Crystal record: NbReS2Te2 (Pmn21)

NbReS2Te2 was derived from WReS2Te2 (Pmn21; itself made from WTe2 by substitution) by replacing W by Nb.

How was it computed?
Structure relaxed by r2SCAN+D3(BJ) in the program VASP. Also run on that structure: LAK (VASP). Relaxed separately: rev-vdW-DF2 (VASP).

Computing times, on virtual CPUs of a shared Intel Xeon server
Method | k-points | One run
r2SCAN+D3(BJ) (VASP) | 10×6×3 | not given
r2SCAN+D3(BJ) (GPAW) | 10×6×3 | 4 min on 8 CPUs
rev-vdW-DF2 (VASP) | 10×6×3 | not given
LAK (VASP) | 10×6×3 | not given
One run is the wall time to compute the 12-atom cell from scratch, at fixed geometry with those k-points, plus any analysis of its bands, orbitals and charges, which differs between methods.

A machine-learned potential finds that this structure, once disturbed, distorts and gains at least 19 meV per atom. The formation energy's elemental references include the S8 molecule. The density of states is a broadened average over interpolated bands, and can be 20% or more from the value at the Fermi level itself.

What does the calculation predict?
Formation energy (eV/atom): r2SCAN+D3(BJ) gives −0.584, rev-vdW-DF2 gives −0.533
Volume per atom (Å³): r2SCAN+D3(BJ) gives 22.24, rev-vdW-DF2 gives 22.15
Density of states within 0.4 eV of E_F (states/eV per atom): r2SCAN+D3(BJ) gives 0.32, rev-vdW-DF2 gives 0.39, LAK gives 0.27

It has no band gap in r2SCAN+D3(BJ).

Where are the atoms?
data_NbReS2Te2
_symmetry_space_group_name_H-M 'Pmn21'
_symmetry_Int_Tables_number 31
_cell_length_a 3.358
_cell_length_b 6.064
_cell_length_c 13.11
_cell_angle_alpha 90
_cell_angle_beta 90
_cell_angle_gamma 90
loop_
_atom_site_label
_atom_site_fract_x
_atom_site_fract_y
_atom_site_fract_z
S1 0 0.2093 0.4105
S2 0 0.2715 0.8653
Te1 0 0.8739 0.6547
Te2 0 0.6342 0.1232
Nb1 0 0.612 0.486
Re1 0 0.0095 0.0056